Crystal record: MoZrTa2Si2 (Fmm2)

MoZrTa2Si2 was modelled from HfZrTa2Si2 (Fmm2; itself made from Ta2Si by substitution) by replacing Hf by Mo.

How was it computed?
The geometry is from r2SCAN (500 eV cutoff) under symmetry constraints. Values from the hybrid HSE06 follow a separate relaxation.

Computing times, on virtual CPUs of a shared AMD EPYC server
Method | k-points | One run
r2SCAN | 10×10×10 | 2.1 min on 1 CPU
r2SCAN+SOC | 10×10×10 | 2.5 min on 2 CPUs
HSE06 | 8×8×8 | 68 s on 6 CPUs
PBEsol+DMFT (w2dynamics) | 8×8×8 | not given
One run is the wall time to compute the 6-atom cell from scratch, at fixed geometry with those k-points, plus any analysis of its bands, orbitals and charges, which differs between methods. DMFT's k-points and times are for primitive cells, which can have fewer atoms, and one run covers its bands and all the iterations of its loop.

The plasma energy is the unscreened one, from the bands' slopes on the Fermi surface, which was sampled on a fine grid of its own, and not on the k-mesh. It is not the plasmon's energy, which is shifted by transitions between bands. Among metals that have been measured, Drude fits to optical data mostly come within 10% of such values for simple and noble metals. They are up to about 40% lower for transition metals and their compounds, and lower still for strongly correlated ones. The mean over directions is a root mean square. Spin-orbit coupling can matter with Ta: in tests on metals with 5d elements, it lowered the plasma energy by 5% typically and 17% at most. The resistivity is only the part that phonons cause in a perfect, ordered crystal, by the Boltzmann equation with harmonic phonons and no thermal expansion. In tests, half of 74 compounds measured 1.1 to 2 times r2SCAN's value, or 1.2 to 2.1 times PBEsol's, in part from their defects. A quarter measured more, carbides often several times as much, and a few about a third less than was computed. Spin-orbit coupling is left out, and can matter with Ta: in tests with Ta, W, Re, Ir and Pt, leaving it out put the resistivity 4 to 36% low. The mean over directions is the inverse of the mean conductivity, and is near a polycrystal's value. HSE06 tends to make a metal's bands too wide and its moments too large, so a GGA is often nearer to measurement.

What does the calculation predict?
Method | Formation energy (eV/atom) | Volume per atom (Å³) | Resistivity from phonons at 300 K (mean over directions), in μΩ cm | Drude plasma energy (mean over directions), in eV
r2SCAN | −0.556 | 16.35 | 46.7 | 2.98
HSE06 | −0.593 | 16.26 | n/a | n/a

It has no band gap in r2SCAN, and the states at the Fermi level are mainly Ta d and Mo d. It has none in HSE06 either. Dynamical mean-field theory (PBEsol+DMFT in w2dynamics; U = 3.2 eV and J = 0.53 eV on Mo d) describes the paramagnet at 600 K. Such results depend on U and J. The paramagnet is a Fermi liquid. It has a mass enhancement of 1.0 and no large unscreened d moment.

What is known of its stability?
At 0 K, r2SCAN finds no imaginary vibration in a supercell of 48 atoms.

Where are the atoms?
The crystal is orthorhombic (Fmm2). Its primitive cell in extended XYZ format, in Å:
6
Lattice="0 4.4072 4.3742 2.5446 0 4.3742 2.5446 4.4072 0" pbc="T T T"
Si 1.272 2.204 2.233
Si 3.817 6.611 6.607
Zr 2.545 4.407 1.356
Mo 2.545 4.407 7.233
Ta 2.545 2.968 4.408
Ta 2.545 5.846 4.408